Computed properties of Ca3AuSn3Ge2 (P-62m)

The starting structure is a calculated one from the Alexandria database (agm002369398).

Our DFT code relaxed the cell in r2SCAN, with our DFT code's soft PAW datasets, plane waves to 500 eV, Gaussian smearing of 0.1 eV. That geometry also served for the hybrid HISS (our DFT code). A copy was also relaxed with PBEsol (our DFT code) and the machine-learned potential PET-OMAD-S.

Computing times, on virtual CPUs of a shared Intel Xeon server
Method | k-points | One run
r2SCAN (our DFT code) | 5×5×8 | 3.5 min on 4 CPUs
r2SCAN (VASP) | 5×5×8 | not given
PBEsol (our DFT code) | 5×5×8 | 2 min on 1 CPU
HSE06 (our DFT code) | 5×5×8 | 3 min on 8 CPUs
HISS (our DFT code) | 5×5×8 | 2.4 min on 8 CPUs
PET-OMAD-S | n/a | under 1 s on 1 CPU
One run is the wall time to compute the 9-atom cell from scratch, at fixed geometry with those k-points, plus any analysis of its bands, orbitals and charges, which differs between methods.

HISS tends to make a metal's bands too wide and its moments too large, so a GGA is often nearer to measurement. HISS is a doubly range-separated hybrid on PBE, with exact exchange only at middle range. The density of states is a broadened average over interpolated bands, and can be 20% or more from the value at the Fermi level itself.

{"space_group": "P-62m (No. 189)", "abc_angstrom": [7.584, 7.584, 4.458], "angles": [90, 90, 120], "sites": [["Ca", "3f", 0, 0.4051, 0], ["Ge", "2d", 0.3333, 0.6667, 0.5], ["Sn", "3g", 0, 0.746, 0.5], ["Au", "1a", 0, 0, 0]]}

Formation energy (eV/atom): r2SCAN gives −0.567, PBEsol gives −0.593, PET-OMAD-S gives −0.596
Volume per atom (Å³): r2SCAN gives 24.67, PBEsol gives 24.04, PET-OMAD-S gives 23.88
Bulk modulus (GPa): PBEsol gives 56, PET-OMAD-S gives 55
Density of states at E_F (states/eV per atom): r2SCAN gives 0.38, PBEsol gives 0.42, HISS gives 0.31
Highest phonon at Γ (cm⁻¹): PBEsol gives 182, PET-OMAD-S gives 196

It has no band gap in r2SCAN. It has none in HSE06 or HISS either.

At 0 K, PBEsol finds no imaginary vibration at the zone centre.